Relaxed structures: MoN

In MoN, one Mo atom in 16 (site 2 of 2) was replaced by Nb, In or Bi. All runs used one cell of 32 atoms, in which the atoms and the lattice relaxed.

Nb substituting for Mo (site 2 of 2) in MoN (P63/mmc), 1 in 16, relaxed in PBE (VASP):
{"group": "P-3m1", "cell": {"a": 5.728, "c": 11.431}, "sites": [["Mo", "1a", 0, 0, 0], ["Mo", "2c", 0, 0, 0.249], ["Mo", "3e", 0, 0.5, 0], ["Mo", "3f", 0, 0.5, 0.5], ["Mo", "6i", 0, 0.5, 0.2495], ["N", "2d", "1/3", "2/3", 0.6295], ["N", "2d", "1/3", "2/3", 0.8706], ["N", "6i", 0.1669, 0.3338, 0.1289], ["N", "6i", 0.167, 0.3339, 0.3693], ["Nb", "1b", 0, 0, 0.5]]}

In substituting for Mo (site 2 of 2) in MoN (P63/mmc), 1 in 16, relaxed in PBE (VASP):
{"group": "P-3m1", "cell": {"a": 5.738, "c": 11.571}, "sites": [["In", "1b", 0, 0, 0.5], ["Mo", "1a", 0, 0, 0], ["Mo", "2c", 0, 0, 0.2454], ["Mo", "3e", 0, 0.5, 0], ["Mo", "3f", 0, 0.5, 0.5], ["Mo", "6i", 0.0029, 0.5014, 0.2458], ["N", "2d", "1/3", "2/3", 0.6299], ["N", "2d", "1/3", "2/3", 0.8713], ["N", "6i", 0.1669, 0.3338, 0.1267], ["N", "6i", 0.1726, 0.3453, 0.3591]]}
